Relaxed structures: Ti4Si3Ge

In Ti4Si3Ge, every Ge atom was replaced by Pd or Pt. Each began in the structure of Ti4Si3Ge, and the atoms and the lattice relaxed within its symmetry.

Ti4Si3Ge (Cmmm), relaxed in r2SCAN (our DFT code):
{"group": "Cmmm", "cell": {"a": 7.294, "b": 8.583, "c": 3.786}, "sites": [["Ge", "2c", 0, 0.5, 0.5], ["Si", "2d", 0, 0, 0.5], ["Si", "4f", 0.25, 0.25, 0.5], ["Ti", "4g", 0.2426, 0, 0], ["Ti", "4i", 0, 0.2511, 0]]}

Ti4Si3Ge (Cmmm), relaxed in PBEsol (our DFT code):
{"group": "Cmmm", "cell": {"a": 7.251, "b": 8.499, "c": 3.767}, "sites": [["Ge", "2c", 0, 0.5, 0.5], ["Si", "2d", 0, 0, 0.5], ["Si", "4f", 0.25, 0.25, 0.5], ["Ti", "4g", 0.2422, 0, 0], ["Ti", "4i", 0, 0.2515, 0]]}

Ti4Si3Ge (Cmmm), relaxed in vdW-DF3-opt1 (Quantum ESPRESSO):
{"group": "Cmmm", "cell": {"a": 7.26, "b": 8.575, "c": 3.774}, "sites": [["Ge", "2c", 0, 0.5, 0.5], ["Si", "2d", 0, 0, 0.5], ["Si", "4f", 0.25, 0.25, 0.5], ["Ti", "4g", 0.2432, 0, 0], ["Ti", "4i", 0, 0.2509, 0]]}

Ti4Si3Ge (Cmmm), relaxed in r2SCAN+SOC (our DFT code):
{"group": "Cmmm", "cell": {"a": 7.291, "b": 8.581, "c": 3.787}, "sites": [["Ge", "2c", 0, 0.5, 0.5], ["Si", "2d", 0, 0, 0.5], ["Si", "4f", 0.25, 0.25, 0.5], ["Ti", "4g", 0.2427, 0, 0], ["Ti", "4i", 0, 0.251, 0]]}

Ti4Si3Ge (Cmmm), relaxed in HSE06 (our DFT code):
{"group": "Cmmm", "cell": {"a": 7.256, "b": 8.615, "c": 3.78}, "sites": [["Ge", "2c", 0, 0.5, 0.5], ["Si", "2d", 0, 0, 0.5], ["Si", "4f", 0.25, 0.25, 0.5], ["Ti", "4g", 0.242, 0, 0], ["Ti", "4i", 0, 0.2513, 0]]}

Ti4Si3Pd (P4/mmm), relaxed in PBEsol (our DFT code):
{"group": "P4/mmm", "cell": {"a": 5.365, "c": 3.956}, "sites": [["Pd", "1d", 0.5, 0.5, 0.5], ["Si", "1b", 0, 0, 0.5], ["Si", "2e", 0, 0.5, 0.5], ["Ti", "4j", 0.2472, 0.2472, 0]]}

Ti4Si3Pd (P4/mmm), relaxed in vdW-DF3-opt1 (Quantum ESPRESSO):
{"group": "P4/mmm", "cell": {"a": 5.383, "c": 3.971}, "sites": [["Pd", "1d", 0.5, 0.5, 0.5], ["Si", "1b", 0, 0, 0.5], ["Si", "2e", 0, 0.5, 0.5], ["Ti", "4j", 0.2473, 0.2473, 0]]}

Ti4Si3Pd (P4/mmm), relaxed in r2SCAN+SOC (our DFT code):
{"group": "P4/mmm", "cell": {"a": 5.405, "c": 3.977}, "sites": [["Pd", "1d", 0.5, 0.5, 0.5], ["Si", "1b", 0, 0, 0.5], ["Si", "2e", 0, 0.5, 0.5], ["Ti", "4j", 0.2476, 0.2476, 0]]}

Ti4Si3Pd (started in P4/mmm), relaxed in HSE06 (our DFT code):
{"group": "Cmmm", "cell": {"a": 7.651, "b": 7.654, "c": 3.955}, "sites": [["Pd", "2c", 0, 0.5, 0.5], ["Si", "2d", 0, 0, 0.5], ["Si", "4f", 0.25, 0.25, 0.5], ["Ti", "4g", 0.2474, 0, 0], ["Ti", "4i", 0, 0.248, 0]]}

Ti4Si3Pt (started in Cmmm), relaxed in PBEsol (our DFT code) (doubtful: it relaxed to a cell whose proportions differ from the given one's by over 8%):
{"group": "P4/mmm", "cell": {"a": 5.347, "c": 3.979}, "sites": [["Pt", "1d", 0.5, 0.5, 0.5], ["Si", "1b", 0, 0, 0.5], ["Si", "2e", 0, 0.5, 0.5], ["Ti", "4j", 0.2475, 0.2475, 0]]}

Ti4Si3Pt (started in Cmmm), relaxed in vdW-DF3-opt1 (Quantum ESPRESSO):
{"group": "P4/mmm", "cell": {"a": 5.364, "c": 3.994}, "sites": [["Pt", "1d", 0.5, 0.5, 0.5], ["Si", "1b", 0, 0, 0.5], ["Si", "2e", 0, 0.5, 0.5], ["Ti", "4j", 0.2476, 0.2476, 0]]}

Ti4Si3Pt (Cmmm), relaxed in r2SCAN+SOC (our DFT code):
{"group": "Cmmm", "cell": {"a": 7.609, "b": 7.61, "c": 3.998}, "sites": [["Pt", "2c", 0, 0.5, 0.5], ["Si", "2d", 0, 0, 0.5], ["Si", "4f", 0.25, 0.25, 0.5], ["Ti", "4g", 0.2478, 0, 0], ["Ti", "4i", 0, 0.248, 0]]}

Ti4Si3Pt (Cmmm), relaxed in HSE06 (our DFT code):
{"group": "Cmmm", "cell": {"a": 7.608, "b": 7.609, "c": 3.986}, "sites": [["Pt", "2c", 0, 0.5, 0.5], ["Si", "2d", 0, 0, 0.5], ["Si", "4f", 0.25, 0.25, 0.5], ["Ti", "4g", 0.2474, 0, 0], ["Ti", "4i", 0, 0.2486, 0]]}

Ti4Si3Pt (Cmmm), held on the lattice of Ti4Si3Ge, relaxed in r2SCAN (our DFT code):
{"group": "Cmmm", "cell": {"a": 7.294, "b": 8.583, "c": 3.786}, "sites": [["Pt", "2c", 0, 0.5, 0.5], ["Si", "2d", 0, 0, 0.5], ["Si", "4f", 0.25, 0.25, 0.5], ["Ti", "4g", 0.2448, 0, 0], ["Ti", "4i", 0, 0.2476, 0]]}

Ti4Si3Pt (Cmmm), held on the lattice of Ti4Si3Ge, relaxed in PBEsol (our DFT code):
{"group": "Cmmm", "cell": {"a": 7.251, "b": 8.499, "c": 3.767}, "sites": [["Pt", "2c", 0, 0.5, 0.5], ["Si", "2d", 0, 0, 0.5], ["Si", "4f", 0.25, 0.25, 0.5], ["Ti", "4g", 0.2446, 0, 0], ["Ti", "4i", 0, 0.2483, 0]]}

Ti4Si3Pt (Cmmm), held on the lattice of Ti4Si3Ge, relaxed in vdW-DF3-opt1 (Quantum ESPRESSO):
{"group": "Cmmm", "cell": {"a": 7.26, "b": 8.575, "c": 3.774}, "sites": [["Pt", "2c", 0, 0.5, 0.5], ["Si", "2d", 0, 0, 0.5], ["Si", "4f", 0.25, 0.25, 0.5], ["Ti", "4g", 0.2446, 0, 0], ["Ti", "4i", 0, 0.2483, 0]]}

Ti4Si3Pt (Cmmm), held on the lattice of Ti4Si3Ge, relaxed in r2SCAN+SOC (our DFT code):
{"group": "Cmmm", "cell": {"a": 7.291, "b": 8.581, "c": 3.787}, "sites": [["Pt", "2c", 0, 0.5, 0.5], ["Si", "2d", 0, 0, 0.5], ["Si", "4f", 0.25, 0.25, 0.5], ["Ti", "4g", 0.2451, 0, 0], ["Ti", "4i", 0, 0.248, 0]]}

Ti4Si3Pt (Cmmm), held on the lattice of Ti4Si3Ge, relaxed in HSE06 (our DFT code):
{"group": "Cmmm", "cell": {"a": 7.258, "b": 8.604, "c": 3.782}, "sites": [["Pt", "2c", 0, 0.5, 0.5], ["Si", "2d", 0, 0, 0.5], ["Si", "4f", 0.25, 0.25, 0.5], ["Ti", "4g", 0.2441, 0, 0], ["Ti", "4i", 0, 0.2472, 0]]}
